Relaxed structures: MnRh5Cu2

Films of MnRh5Cu2 with (100) faces were cut to different thicknesses. Each has the bulk's composition, and bare surfaces. Indices refer to the conventional cell of the ordered crystal (I4/mmm). On the tetragonal axes of the simpler crystal in which Mn and Rh aren't told apart, (100) is of the type {110}. The in-plane lattice was held at the bulk's, and all atoms relaxed.

The (100) surface of MnRh5Cu2 (I4/mmm), 3.8 Å film, spin-polarized, relaxed in PBEsol:
16
Lattice="14.4369 0 0 0 3.7662 0 0 0 14.883" pbc="T T F"
Rh 5.376 0 6.54
Rh 9.06 0 6.54
Cu 3.606 1.883 6.523
Cu 10.831 1.883 6.523
Rh 1.824 0 6.551
Rh 12.613 0 6.551
Rh 0 1.883 6.569
Mn 7.218 1.883 6.648
Mn 0 0 8.235
Rh 7.218 0 8.314
Rh 1.842 1.883 8.343
Rh 5.395 1.883 8.332
Rh 9.042 1.883 8.332
Rh 12.595 1.883 8.343
Cu 3.613 0 8.36
Cu 10.824 0 8.36

The (100) surface of MnRh5Cu2 (I4/mmm), 3.8 Å film, spin-polarized, relaxed in r2SCAN (doubtful):
16
Lattice="14.6579 0 0 0 3.799 0 0 0 14.883" pbc="T T F"
Mn 7.329 1.899 6.066
Rh 5.28 0 6.312
Rh 9.377 0 6.312
Cu 3.539 1.899 6.538
Cu 11.119 1.899 6.538
Rh 1.762 0 6.814
Rh 12.895 0 6.814
Rh 0 1.899 6.934
Rh 7.329 0 7.949
Rh 5.567 1.899 8.069
Rh 9.091 1.899 8.069
Cu 3.79 0 8.345
Cu 10.868 0 8.345
Rh 2.049 1.899 8.571
Rh 12.609 1.899 8.571
Mn 0 0 8.817

The (100) surface of MnRh5Cu2 (I4/mmm), 5.6 Å film, spin-polarized, relaxed in PBEsol:
24
Lattice="14.4369 0 0 0 3.7662 0 0 0 16.7661" pbc="T T F"
Rh 5.387 0 6.514
Rh 9.05 0 6.514
Cu 3.603 1.883 6.547
Cu 10.834 1.883 6.547
Rh 1.809 0 6.565
Rh 12.628 0 6.565
Rh 0 1.883 6.6
Mn 7.218 1.883 6.58
Mn 0 0 8.383
Cu 3.621 0 8.383
Rh 7.218 0 8.383
Cu 10.816 0 8.383
Rh 1.834 1.883 8.383
Rh 5.409 1.883 8.383
Rh 9.028 1.883 8.383
Rh 12.603 1.883 8.383
Rh 1.809 0 10.201
Rh 12.628 0 10.201
Rh 0 1.883 10.166
Cu 3.603 1.883 10.219
Mn 7.218 1.883 10.186
Cu 10.834 1.883 10.219
Rh 5.387 0 10.252
Rh 9.05 0 10.252

The (100) surface of MnRh5Cu2 (I4/mmm), 5.6 Å film, spin-polarized, relaxed in r2SCAN:
24
Lattice="14.6579 0 0 0 3.799 0 0 0 16.7661" pbc="T T F"
Rh 1.851 0 6.534
Rh 5.423 0 6.525
Rh 9.235 0 6.525
Rh 12.807 0 6.534
Mn 7.329 1.899 6.47
Rh 0 1.899 6.554
Cu 3.645 1.899 6.585
Cu 11.013 1.899 6.585
Mn 0 0 8.383
Cu 3.658 0 8.383
Rh 7.329 0 8.383
Cu 11 0 8.383
Rh 1.849 1.899 8.383
Rh 5.502 1.899 8.383
Rh 9.156 1.899 8.383
Rh 12.809 1.899 8.383
Rh 1.851 0 10.233
Rh 5.423 0 10.241
Rh 9.235 0 10.241
Rh 12.807 0 10.233
Rh 0 1.899 10.212
Cu 3.645 1.899 10.181
Cu 11.013 1.899 10.181
Mn 7.329 1.899 10.296

The (100) surface of MnRh5Cu2 (I4/mmm), 7.5 Å film, spin-polarized, relaxed in PBEsol:
32
Lattice="14.4369 0 0 0 3.7662 0 0 0 18.6491" pbc="T T F"
Rh 1.816 0 6.545
Rh 5.408 0 6.524
Rh 9.029 0 6.524
Rh 12.621 0 6.545
Rh 0 1.883 6.598
Cu 3.619 1.883 6.553
Mn 7.218 1.883 6.584
Cu 10.818 1.883 6.553
Mn 0 0 8.359
Cu 3.621 0 8.372
Rh 7.218 0 8.42
Cu 10.816 0 8.372
Rh 1.824 1.883 8.372
Rh 5.423 1.883 8.4
Rh 9.014 1.883 8.4
Rh 12.613 1.883 8.372
Rh 1.796 0 10.249
Rh 12.641 0 10.249
Rh 0 1.883 10.229
Rh 5.394 0 10.277
Rh 9.043 0 10.277
Cu 3.598 1.883 10.277
Mn 7.218 1.883 10.29
Cu 10.839 1.883 10.277
Mn 0 0 12.065
Cu 3.599 0 12.096
Rh 7.218 0 12.051
Cu 10.838 0 12.096
Rh 1.81 1.883 12.125
Rh 5.403 1.883 12.104
Rh 9.034 1.883 12.104
Rh 12.627 1.883 12.125

The (100) surface of MnRh5Cu2 (I4/mmm), 7.5 Å film, spin-polarized, relaxed in r2SCAN:
32
Lattice="14.6579 0 0 0 3.799 0 0 0 18.6491" pbc="T T F"
Mn 7.329 1.899 6.386
Rh 5.351 0 6.495
Rh 9.307 0 6.495
Rh 1.822 0 6.566
Rh 12.836 0 6.566
Rh 0 1.899 6.595
Cu 3.594 1.899 6.574
Cu 11.064 1.899 6.574
Rh 7.329 0 8.282
Rh 5.491 1.899 8.32
Rh 9.167 1.899 8.32
Mn 0 0 8.447
Cu 3.635 0 8.41
Cu 11.023 0 8.41
Rh 1.829 1.899 8.43
Rh 12.828 1.899 8.43
Rh 5.499 0 10.219
Rh 9.158 0 10.219
Cu 3.694 1.899 10.239
Mn 7.329 1.899 10.202
Cu 10.964 1.899 10.239
Rh 1.838 0 10.329
Rh 12.82 0 10.329
Rh 0 1.899 10.367
Cu 3.735 0 12.076
Rh 7.329 0 12.054
Cu 10.923 0 12.076
Rh 5.507 1.899 12.083
Rh 9.151 1.899 12.083
Rh 1.978 1.899 12.155
Rh 12.68 1.899 12.155
Mn 0 0 12.263

The (100) surface of MnRh5Cu2 (I4/mmm), 9.4 Å film, spin-polarized, relaxed in PBEsol:
40
Lattice="14.4369 0 0 0 3.7662 0 0 0 20.5321" pbc="T T F"
Rh 1.815 0 6.544
Rh 5.408 0 6.515
Rh 9.029 0 6.515
Rh 12.622 0 6.544
Rh 0 1.883 6.604
Cu 3.613 1.883 6.563
Mn 7.218 1.883 6.565
Cu 10.824 1.883 6.563
Mn 0 0 8.348
Cu 3.615 0 8.382
Rh 7.218 0 8.403
Cu 10.822 0 8.382
Rh 1.809 1.883 8.387
Rh 5.416 1.883 8.388
Rh 9.021 1.883 8.388
Rh 12.628 1.883 8.387
Rh 1.795 0 10.266
Rh 5.424 0 10.266
Rh 9.013 0 10.266
Rh 12.642 0 10.266
Rh 0 1.883 10.266
Cu 3.604 1.883 10.266
Mn 7.218 1.883 10.266
Cu 10.832 1.883 10.266
Rh 7.218 0 12.129
Rh 1.809 1.883 12.145
Rh 5.416 1.883 12.144
Rh 9.021 1.883 12.144
Rh 12.628 1.883 12.145
Mn 0 0 12.184
Cu 3.615 0 12.15
Cu 10.822 0 12.15
Rh 0 1.883 13.928
Rh 1.815 0 13.988
Rh 5.408 0 14.017
Rh 9.029 0 14.017
Rh 12.622 0 13.988
Cu 3.613 1.883 13.969
Mn 7.218 1.883 13.967
Cu 10.824 1.883 13.969

The (100) surface of MnRh5Cu2 (I4/mmm), 9.4 Å film, spin-polarized, relaxed in r2SCAN (doubtful):
40
Lattice="14.6579 0 0 0 3.799 0 0 0 20.5321" pbc="T T F"
Mn 7.329 1.899 6.424
Rh 1.854 0 6.51
Rh 5.405 0 6.514
Rh 9.253 0 6.514
Rh 12.804 0 6.51
Rh 0 1.899 6.54
Cu 3.646 1.899 6.551
Cu 11.012 1.899 6.551
Rh 7.329 0 8.343
Mn 0 0 8.363
Cu 3.657 0 8.392
Cu 11.001 0 8.392
Rh 1.849 1.899 8.362
Rh 5.484 1.899 8.36
Rh 9.174 1.899 8.36
Rh 12.809 1.899 8.362
Rh 1.857 0 10.266
Rh 5.501 0 10.266
Rh 9.157 0 10.266
Rh 12.801 0 10.266
Rh 0 1.899 10.266
Cu 3.672 1.899 10.266
Mn 7.329 1.899 10.266
Cu 10.986 1.899 10.266
Cu 3.657 0 12.14
Cu 11.001 0 12.14
Mn 0 0 12.169
Rh 7.329 0 12.189
Rh 1.849 1.899 12.17
Rh 5.484 1.899 12.172
Rh 9.174 1.899 12.172
Rh 12.809 1.899 12.17
Rh 1.854 0 14.023
Rh 5.405 0 14.018
Rh 9.253 0 14.018
Rh 12.804 0 14.023
Rh 0 1.899 13.992
Cu 3.646 1.899 13.982
Cu 11.012 1.899 13.982
Mn 7.329 1.899 14.108
